Relaxed structures: IrPtNiAl3

In IrPtNiAl3, every Pt atom was replaced by Rh or Ag. Each began in the structure of IrPtNiAl3, and the atoms and the lattice relaxed within its symmetry.

IrPtNiAl3 (P4mm), relaxed in PBE (GPAW):
{"group": "P4mm", "cell": {"a": 2.962, "c": 9.282}, "sites": [["Al", "1b", 0.5, 0.5, 0.148], ["Al", "1b", 0.5, 0.5, 0.5075], ["Al", "1b", 0.5, 0.5, 0.8446], ["Ir", "1a", 0, 0, 0.6746], ["Ni", "1a", 0, 0, 0.9962], ["Pt", "1a", 0, 0, 0.3291]]}

IrAgNiAl3 (P4mm), relaxed in PBE (GPAW):
{"group": "P4mm", "cell": {"a": 2.934, "c": 9.904}, "sites": [["Ag", "1a", 0, 0, 0.3258], ["Al", "1b", 0.5, 0.5, 0.13], ["Al", "1b", 0.5, 0.5, 0.5256], ["Al", "1b", 0.5, 0.5, 0.8445], ["Ir", "1a", 0, 0, 0.6824], ["Ni", "1a", 0, 0, 0.9916]]}

IrAgNiAl3 (P4mm), relaxed in r2SCAN (our DFT code):
{"group": "P4mm", "cell": {"a": 2.916, "c": 9.746}, "sites": [["Ag", "1a", 0, 0, 0.3254], ["Al", "1b", 0.5, 0.5, 0.1301], ["Al", "1b", 0.5, 0.5, 0.5252], ["Al", "1b", 0.5, 0.5, 0.845], ["Ir", "1a", 0, 0, 0.6822], ["Ni", "1a", 0, 0, 0.992]]}
